Relaxed structures: MnFePtNi9

In MnFePtNi9, every Pt atom was replaced by Co or Pd. Each began in the structure of MnFePtNi9, and the atoms and the lattice relaxed within its symmetry.

MnFePtNi9 (P4mm), spin-polarized, relaxed in SCAN (VASP):
{"group": "P4mm", "cell": {"a": 3.542, "c": 10.615}, "sites": [["Fe", "1a", 0, 0, 0.3308], ["Mn", "1a", 0, 0, 0.0038], ["Ni", "1b", 0.5, 0.5, 0.0034], ["Ni", "1b", 0.5, 0.5, 0.3317], ["Ni", "1b", 0.5, 0.5, 0.6655], ["Ni", "2c", 0, 0.5, 0.1712], ["Ni", "2c", 0, 0.5, 0.4923], ["Ni", "2c", 0, 0.5, 0.8365], ["Pt", "1a", 0, 0, 0.6649]]}

MnFeCoNi9 (P4mm), spin-polarized, relaxed in SCAN (VASP):
{"group": "P4mm", "cell": {"a": 3.496, "c": 10.54}, "sites": [["Co", "1a", 0, 0, 0.6671], ["Fe", "1a", 0, 0, 0.333], ["Mn", "1a", 0, 0, 0.0001], ["Ni", "1b", 0.5, 0.5, 0.3352], ["Ni", "1b", 0.5, 0.5, 0.6656], ["Ni", "1b", 0.5, 0.5, 0.9997], ["Ni", "2c", 0, 0.5, 0.1697], ["Ni", "2c", 0, 0.5, 0.4998], ["Ni", "2c", 0, 0.5, 0.8301]]}

MnFePdNi9 (P4mm), spin-polarized, relaxed in SCAN (VASP):
{"group": "P4mm", "cell": {"a": 3.538, "c": 10.612}, "sites": [["Fe", "1a", 0, 0, 0.3316], ["Mn", "1a", 0, 0, 0.0029], ["Ni", "1b", 0.5, 0.5, 0.0042], ["Ni", "1b", 0.5, 0.5, 0.3314], ["Ni", "1b", 0.5, 0.5, 0.6656], ["Ni", "2c", 0, 0.5, 0.1705], ["Ni", "2c", 0, 0.5, 0.4913], ["Ni", "2c", 0, 0.5, 0.838], ["Pd", "1a", 0, 0, 0.6647]]}
